Relaxed structures: Y2Cr2C3

Biaxial strain was applied to Y2Cr2C3 in the (001) plane. Positive strain is tensile. The atoms and the rest of the lattice relaxed, so that the only stress is the imposed one.

Y2Cr2C3 (C2/m), relaxed in MS-B86bl (VASP):
{"group": "C2/m", "cell": {"a": 10.461, "b": 3.362, "c": 5.575, "beta": 105.8}, "sites": [["C", "2a", 0, 0, 0], ["C", "4i", 0.2158, 0.5, 0.7703], ["Cr", "4i", 0.1569, 0, 0.8922], ["Y", "4i", 0.1063, 0.5, 0.3168]]}

Y2Cr2C3 (C2/m), relaxed in HSE06 (our DFT code):
{"group": "C2/m", "cell": {"a": 10.461, "b": 3.316, "c": 5.492, "beta": 105.09}, "sites": [["C", "2a", 0, 0, 0], ["C", "4i", 0.2184, 0.5, 0.778], ["Cr", "4i", 0.1561, 0, 0.8938], ["Y", "4i", 0.1067, 0.5, 0.3217]]}

Y2Cr2C3 (C2/m), -2% biaxial strain in the (001) plane, relaxed in r2SCAN (our DFT code):
{"group": "C2/m", "cell": {"a": 10.171, "b": 3.311, "c": 5.644, "beta": 105.67}, "sites": [["C", "2a", 0, 0, 0], ["C", "4i", 0.2132, 0.5, 0.7687], ["Cr", "4i", 0.1573, 0, 0.8936], ["Y", "4i", 0.1045, 0.5, 0.3184]]}

Y2Cr2C3 (C2/m), -2% biaxial strain in the (001) plane, relaxed in PBEsol (our DFT code):
{"group": "C2/m", "cell": {"a": 10.088, "b": 3.286, "c": 5.608, "beta": 105.95}, "sites": [["C", "2a", 0, 0, 0], ["C", "4i", 0.2143, 0.5, 0.7671], ["Cr", "4i", 0.1574, 0, 0.892], ["Y", "4i", 0.1047, 0.5, 0.3184]]}

Y2Cr2C3 (C2/m), -2% biaxial strain in the (001) plane, relaxed in MS-B86bl (VASP):
{"group": "C2/m", "cell": {"a": 10.253, "b": 3.295, "c": 5.676, "beta": 105.94}, "sites": [["C", "2a", 0, 0, 0], ["C", "4i", 0.2157, 0.5, 0.7649], ["Cr", "4i", 0.1573, 0, 0.8938], ["Y", "4i", 0.1054, 0.5, 0.3174]]}

Y2Cr2C3 (C2/m), -2% biaxial strain in the (001) plane, relaxed in HSE06 (our DFT code):
{"group": "C2/m", "cell": {"a": 10.252, "b": 3.25, "c": 5.591, "beta": 105.26}, "sites": [["C", "2a", 0, 0, 0], ["C", "4i", 0.2179, 0.5, 0.773], ["Cr", "4i", 0.1561, 0, 0.8947], ["Y", "4i", 0.1061, 0.5, 0.3212]]}

Y2Cr2C3 (C2/m), -1% biaxial strain in the (001) plane, relaxed in r2SCAN (our DFT code):
{"group": "C2/m", "cell": {"a": 10.275, "b": 3.345, "c": 5.594, "beta": 105.63}, "sites": [["C", "2a", 0, 0, 0], ["C", "4i", 0.213, 0.5, 0.7713], ["Cr", "4i", 0.1571, 0, 0.8929], ["Y", "4i", 0.1048, 0.5, 0.318]]}

Y2Cr2C3 (C2/m), -1% biaxial strain in the (001) plane, relaxed in PBEsol (our DFT code):
{"group": "C2/m", "cell": {"a": 10.19, "b": 3.32, "c": 5.56, "beta": 105.9}, "sites": [["C", "2a", 0, 0, 0], ["C", "4i", 0.214, 0.5, 0.7695], ["Cr", "4i", 0.1573, 0, 0.8913], ["Y", "4i", 0.1051, 0.5, 0.3177]]}

Y2Cr2C3 (C2/m), -1% biaxial strain in the (001) plane, relaxed in MS-B86bl (VASP):
{"group": "C2/m", "cell": {"a": 10.357, "b": 3.328, "c": 5.624, "beta": 105.87}, "sites": [["C", "2a", 0, 0, 0], ["C", "4i", 0.2159, 0.5, 0.7677], ["Cr", "4i", 0.1571, 0, 0.893], ["Y", "4i", 0.1059, 0.5, 0.3172]]}

Y2Cr2C3 (C2/m), -1% biaxial strain in the (001) plane, relaxed in HSE06 (our DFT code):
{"group": "C2/m", "cell": {"a": 10.358, "b": 3.283, "c": 5.536, "beta": 105.1}, "sites": [["C", "2a", 0, 0, 0], ["C", "4i", 0.2184, 0.5, 0.7758], ["Cr", "4i", 0.1562, 0, 0.8942], ["Y", "4i", 0.1063, 0.5, 0.3219]]}

Y2Cr2C3 (C2/m), +1% biaxial strain in the (001) plane, relaxed in r2SCAN (our DFT code):
{"group": "C2/m", "cell": {"a": 10.483, "b": 3.413, "c": 5.499, "beta": 105.58}, "sites": [["C", "2a", 0, 0, 0], ["C", "4i", 0.2123, 0.5, 0.7765], ["Cr", "4i", 0.1569, 0, 0.8917], ["Y", "4i", 0.1053, 0.5, 0.3171]]}

Y2Cr2C3 (C2/m), +1% biaxial strain in the (001) plane, relaxed in PBEsol (our DFT code):
{"group": "C2/m", "cell": {"a": 10.396, "b": 3.387, "c": 5.464, "beta": 105.79}, "sites": [["C", "2a", 0, 0, 0], ["C", "4i", 0.2132, 0.5, 0.7743], ["Cr", "4i", 0.157, 0, 0.8899], ["Y", "4i", 0.1057, 0.5, 0.3166]]}

Y2Cr2C3 (C2/m), +1% biaxial strain in the (001) plane, relaxed in MS-B86bl (VASP):
{"group": "C2/m", "cell": {"a": 10.567, "b": 3.396, "c": 5.526, "beta": 105.72}, "sites": [["C", "2a", 0, 0, 0], ["C", "4i", 0.2156, 0.5, 0.7729], ["Cr", "4i", 0.1568, 0, 0.8915], ["Y", "4i", 0.1066, 0.5, 0.3164]]}

Y2Cr2C3 (C2/m), +1% biaxial strain in the (001) plane, relaxed in HSE06 (our DFT code):
{"group": "C2/m", "cell": {"a": 10.568, "b": 3.349, "c": 5.453, "beta": 105.13}, "sites": [["C", "2a", 0, 0, 0], ["C", "4i", 0.2181, 0.5, 0.7797], ["Cr", "4i", 0.1562, 0, 0.8938], ["Y", "4i", 0.1071, 0.5, 0.3211]]}

Y2Cr2C3 (C2/m), +2% biaxial strain in the (001) plane, relaxed in r2SCAN (our DFT code):
{"group": "C2/m", "cell": {"a": 10.587, "b": 3.447, "c": 5.453, "beta": 105.56}, "sites": [["C", "2a", 0, 0, 0], ["C", "4i", 0.2117, 0.5, 0.7791], ["Cr", "4i", 0.1569, 0, 0.8911], ["Y", "4i", 0.1055, 0.5, 0.3165]]}

Y2Cr2C3 (C2/m), +2% biaxial strain in the (001) plane, relaxed in PBEsol (our DFT code):
{"group": "C2/m", "cell": {"a": 10.499, "b": 3.421, "c": 5.417, "beta": 105.72}, "sites": [["C", "2a", 0, 0, 0], ["C", "4i", 0.2126, 0.5, 0.7768], ["Cr", "4i", 0.157, 0, 0.8892], ["Y", "4i", 0.1059, 0.5, 0.3158]]}

Y2Cr2C3 (C2/m), +2% biaxial strain in the (001) plane, relaxed in MS-B86bl (VASP):
{"group": "C2/m", "cell": {"a": 10.671, "b": 3.429, "c": 5.478, "beta": 105.66}, "sites": [["C", "2a", 0, 0, 0], ["C", "4i", 0.2151, 0.5, 0.7754], ["Cr", "4i", 0.1567, 0, 0.8908], ["Y", "4i", 0.1069, 0.5, 0.3158]]}

Y2Cr2C3 (C2/m), +2% biaxial strain in the (001) plane, relaxed in HSE06 (our DFT code):
{"group": "C2/m", "cell": {"a": 10.673, "b": 3.382, "c": 5.416, "beta": 105.2}, "sites": [["C", "2a", 0, 0, 0], ["C", "4i", 0.2177, 0.5, 0.7812], ["Cr", "4i", 0.1562, 0, 0.894], ["Y", "4i", 0.1074, 0.5, 0.3201]]}

Y2Cr2C3 (C2/m), +2% biaxial strain in the (001) plane, other dimensions held, relaxed in r2SCAN (our DFT code):
{"group": "C2/m", "cell": {"a": 10.587, "b": 3.447, "c": 5.555, "beta": 105.9}, "sites": [["C", "2a", 0, 0, 0], ["C", "4i", 0.2112, 0.5, 0.7786], ["Cr", "4i", 0.157, 0, 0.8933], ["Y", "4i", 0.1056, 0.5, 0.3157]]}

Y2Cr2C3 (C2/m), +2% biaxial strain in the (001) plane, other dimensions held, relaxed in PBEsol (our DFT code):
{"group": "C2/m", "cell": {"a": 10.499, "b": 3.421, "c": 5.52, "beta": 106.15}, "sites": [["C", "2a", 0, 0, 0], ["C", "4i", 0.2119, 0.5, 0.7764], ["Cr", "4i", 0.1571, 0, 0.8914], ["Y", "4i", 0.1061, 0.5, 0.3151]]}

Y2Cr2C3 (C2/m), +2% biaxial strain in the (001) plane, other dimensions held, relaxed in MS-B86bl (VASP):
{"group": "C2/m", "cell": {"a": 10.671, "b": 3.429, "c": 5.583, "beta": 106.1}, "sites": [["C", "2a", 0, 0, 0], ["C", "4i", 0.2145, 0.5, 0.7749], ["Cr", "4i", 0.1569, 0, 0.8931], ["Y", "4i", 0.1071, 0.5, 0.3148]]}

Y2Cr2C3 (C2/m), +2% biaxial strain in the (001) plane, other dimensions held, relaxed in HSE06 (our DFT code):
{"group": "C2/m", "cell": {"a": 10.672, "b": 3.382, "c": 5.5, "beta": 105.4}, "sites": [["C", "2a", 0, 0, 0], ["C", "4i", 0.2175, 0.5, 0.7815], ["Cr", "4i", 0.1563, 0, 0.8956], ["Y", "4i", 0.1075, 0.5, 0.3196]]}
